Relaxed structures: InP

In InP, one In atom in 18 was replaced by Si, Fe or Pb. All runs used one cell of 36 atoms, in which the atoms and the lattice relaxed.

Si substituting for In in InP (P63mc), 1 in 18, relaxed in LDA (VASP):
{"group": "R3m", "cell": {"a": 12.338, "c": 20.105}, "sites": [["In", "3a", 0, 0, 0.6104], ["In", "3a", 0, 0, 0.9437], ["In", "9b", 0.1093, 0.2185, 0.1137], ["In", "9b", 0.1106, 0.2212, 0.4414], ["In", "9b", 0.1109, 0.2218, 0.7773], ["In", "18c", 0.0019, 0.3344, 0.9447], ["P", "3a", 0, 0, 0.0688], ["P", "3a", 0, 0, 0.3916], ["P", "3a", 0, 0, 0.7356], ["P", "9b", 0.1018, 0.2036, 0.2413], ["P", "9b", 0.1107, 0.2213, 0.5678], ["P", "9b", 0.1111, 0.2221, 0.9025], ["P", "18c", 0.0006, 0.3317, 0.0705], ["Si", "3a", 0, 0, 0.2771]]}

Pb substituting for In in InP (P63mc), 1 in 18, spin-polarized, relaxed in LDA (VASP):
{"group": "R3m", "cell": {"a": 12.419, "c": 20.326}, "sites": [["In", "3a", 0, 0, 0.6112], ["In", "3a", 0, 0, 0.9453], ["In", "9b", 0.1092, 0.5546, 0.1115], ["In", "9b", 0.1096, 0.5548, 0.7765], ["In", "9b", 0.1109, 0.2218, 0.778], ["In", "18c", 0.0027, 0.3341, 0.6115], ["P", "3a", 0, 0, 0.0704], ["P", "3a", 0, 0, 0.4073], ["P", "3a", 0, 0, 0.7361], ["P", "9b", 0.0999, 0.55, 0.9011], ["P", "9b", 0.1109, 0.2218, 0.5695], ["P", "9b", 0.1109, 0.2218, 0.903], ["P", "18c", 0, 0.3328, 0.736], ["Pb", "3a", 0, 0, 0.2762]]}
